Relaxed structures: SrRuPF

Films of SrRuPF with (100) faces were cut to different thicknesses. Each has the bulk's composition, and bare surfaces. Indices refer to the conventional cell of the ordered crystal (P4/nmm). The in-plane lattice was held at the bulk's, and all atoms relaxed.

The (100) surface of SrRuPF (P4/nmm), 4.0 Å film, relaxed in r2SCAN:
8
Lattice="4.0305 0 0 0 8.6063 0 0 0 15.0055" pbc="T T F"
P 0 0.908 6.341
F 2.015 4.599 6.514
Ru 2.015 8.547 6.574
Sr 0 5.821 6.897
Sr 2.015 2.785 8.109
Ru 0 0.059 8.432
F 0 4.007 8.492
P 2.015 7.698 8.665

The (100) surface of SrRuPF (P4/nmm), 4.0 Å film, relaxed in PBEsol:
8
Lattice="4.0109 0 0 0 8.4989 0 0 0 15.0055" pbc="T T F"
P 0 0.889 6.326
F 2.005 4.543 6.511
Ru 2.005 8.432 6.579
Sr 0 5.753 6.904
Sr 2.005 2.746 8.102
Ru 0 0.066 8.427
F 0 3.956 8.494
P 2.005 7.61 8.679

The (100) surface of SrRuPF (P4/nmm), 6.0 Å film, relaxed in r2SCAN:
12
Lattice="4.0305 0 0 0 8.6063 0 0 0 17.0109" pbc="T T F"
P 0 1.036 6.502
F 2.015 4.465 6.461
Ru 2.015 0.036 6.588
Sr 0 5.726 6.561
Sr 2.015 2.908 8.505
F 0 4.265 8.505
P 2.015 7.352 8.505
Ru 0 8.579 8.505
Ru 2.015 0.036 10.423
P 0 1.036 10.509
F 2.015 4.465 10.549
Sr 0 5.726 10.45

The (100) surface of SrRuPF (P4/nmm), 6.0 Å film, relaxed in PBEsol:
12
Lattice="4.0109 0 0 0 8.4989 0 0 0 17.0109" pbc="T T F"
P 0 1.031 6.5
F 2.005 4.413 6.46
Ru 2.005 0.037 6.6
Sr 0 5.658 6.574
Sr 2.005 2.864 8.505
F 0 4.206 8.505
P 2.005 7.243 8.505
Ru 0 8.47 8.505
Ru 2.005 0.037 10.411
Sr 0 5.658 10.437
P 0 1.031 10.511
F 2.005 4.413 10.551

The (100) surface of SrRuPF (P4/nmm), 8.0 Å film, relaxed in r2SCAN:
16
Lattice="4.0305 0 0 0 8.6063 0 0 0 19.0164" pbc="T T F"
F 2.015 4.524 6.426
P 0 1.026 6.484
Ru 2.015 0.023 6.582
Sr 0 5.791 6.577
Sr 2.015 2.933 8.356
F 0 4.324 8.499
P 2.015 7.407 8.532
Ru 0 8.605 8.514
Ru 2.015 0.002 10.503
P 0 1.199 10.484
F 2.015 4.283 10.518
Sr 0 5.673 10.66
Sr 2.015 2.815 12.439
Ru 0 8.584 12.434
P 2.015 7.581 12.532
F 0 4.082 12.591

The (100) surface of SrRuPF (P4/nmm), 8.0 Å film, relaxed in PBEsol:
16
Lattice="4.0109 0 0 0 8.4989 0 0 0 19.0164" pbc="T T F"
F 2.005 4.464 6.431
P 0 1.015 6.487
Ru 2.005 0.019 6.599
Sr 0 5.716 6.594
Sr 2.005 2.89 8.364
F 0 4.264 8.502
P 2.005 7.293 8.54
Ru 0 8.494 8.521
Ru 2.005 0.005 10.496
P 0 1.206 10.477
F 2.005 4.234 10.514
Sr 0 5.609 10.652
Sr 2.005 2.783 12.422
Ru 0 8.48 12.418
P 2.005 7.484 12.529
F 0 4.035 12.586

The (100) surface of SrRuPF (P4/nmm), 10.0 Å film, relaxed in r2SCAN:
20
Lattice="4.0305 0 0 0 8.6063 0 0 0 21.0219" pbc="T T F"
F 2.015 4.513 6.404
P 0 0.999 6.491
Sr 0 5.776 6.542
Ru 2.015 8.602 6.606
Sr 2.015 2.905 8.365
F 0 4.285 8.443
Ru 0 8.601 8.528
P 2.015 7.395 8.566
Ru 2.015 0.034 10.511
P 0 1.198 10.511
F 2.015 4.223 10.511
Sr 0 5.662 10.511
P 2.015 7.395 12.456
Ru 0 8.601 12.494
F 0 4.285 12.579
Sr 2.015 2.905 12.657
Ru 2.015 8.602 14.416
P 0 0.999 14.531
Sr 0 5.776 14.48
F 2.015 4.513 14.617

The (100) surface of SrRuPF (P4/nmm), 10.0 Å film, relaxed in PBEsol:
20
Lattice="4.0109 0 0 0 8.4989 0 0 0 21.0219" pbc="T T F"
F 2.005 4.457 6.414
P 0 0.991 6.496
Sr 0 5.705 6.564
Ru 2.005 8.492 6.623
Sr 2.005 2.863 8.378
F 0 4.229 8.452
Ru 0 8.497 8.537
P 2.005 7.288 8.577
Ru 2.005 0.036 10.511
P 0 1.205 10.511
F 2.005 4.172 10.511
Sr 0 5.596 10.511
P 2.005 7.288 12.445
Ru 0 8.497 12.485
Sr 2.005 2.863 12.644
F 0 4.229 12.57
Ru 2.005 8.492 14.399
P 0 0.991 14.526
Sr 0 5.705 14.458
F 2.005 4.457 14.608
